Tetragonal KAlGeO4 from first principles

KAlGeO4 was derived from KAlSiO4 (I-4) by replacing Si by Ge.

r2SCAN: meta-GGA DFT (our DFT code), gave the structure
HSE06: hybrid DFT (VASP), relaxed for itself
PBEsol: plane-wave DFT (our DFT code), relaxed for itself
RPA@r2SCAN: random-phase approximation (VASP), at the r2SCAN geometry

Computing times, on virtual CPUs of a shared AMD EPYC server
Method | k-points | One run
r2SCAN (our DFT code) | 7×7×7 | 58 s on 1 CPU
r2SCAN (VASP) | 7×7×7 | not given
PBEsol (our DFT code) | 7×7×7 | 32 s on 1 CPU
r2SCAN+D3(BJ)-ATM (our DFT code) | 7×7×7 | 31 s on 1 CPU
RS-DDH (VASP) | 4×4×4 | not given
HSE06 (VASP) | 3×3×3 | not given
RPA@r2SCAN (VASP) | n/a | not given
One run is the wall time to compute the 7-atom cell from scratch, at fixed geometry with those k-points, plus any analysis of its bands, orbitals and charges, which differs between methods. One run of RS-DDH (VASP) leaves out the run for its permittivity. Semilocal runs correct the energies, forces and stresses of HSE06 (VASP) for a coarse k-mesh, and a single run's time leaves them out. The RPA's time for a cell covers about twenty starts of its program, on the primitive cell and several k-meshes, which count as one run.

The RPA's numerical error is about 5 meV per atom in a crystal with a clear gap and 15 in one without, or at times three times that, so it doesn't resolve smaller differences. The HSE06 k-mesh is coarse, which can put its gap about 0.05 eV off.

Tetragonal, I-4 (No. 82), with a = 5.419 Å, c = 7.662 Å
O 8g (0.399, 0.250, 0.126)
Al 2b (0, 0, 1/2)
Ge 2d (1/2, 0, 1/4)
K 2a (0, 0, 0)

K has 4 O at 2.73 Å; Al has 4 O at 1.75 Å; Ge has 4 O at 1.74 Å.

At 0 K, r2SCAN finds no imaginary vibration at the zone centre.

Property | Method and value
Band gap (eV) | r2SCAN gives 4.84, HSE06 gives 5.97, PBEsol gives 4.12
Formation energy (eV/atom) | r2SCAN gives −2.440, HSE06 gives −2.377, PBEsol gives −2.275, RPA@r2SCAN gives −2.513
Volume per atom (Å³) | r2SCAN gives 16.07, HSE06 gives 16.28, PBEsol gives 16.05
Mean static permittivity | r2SCAN gives 5.5, PBEsol gives 5.9
Bulk modulus (GPa) | PBEsol gives 51
Harmonic-mean electron mass (m_e) | r2SCAN gives 0.476, HSE06 gives 0.469, PBEsol gives 0.477

In r2SCAN the gap is direct; the valence edge is mainly O p. The hybrid RS-DDH in the program VASP disagrees on the band gap, giving 8.18 eV. SOGGA11 in the program VASP disagrees on the volume per atom, giving 17.69 Å³. The cohesive energies that follow leave out zero-point motion and spin-orbit coupling. Auxiliary-field quantum Monte Carlo (AFQMC, in our DFT code with VASP) gives a cohesive energy of 5.28 ± 0.07 eV/atom at the r2SCAN geometry, while PBEsol gives 5.48, r2SCAN gives 5.23, Hartree-Fock gives 3.50 and the RPA on Hartree-Fock's orbitals gives 4.91.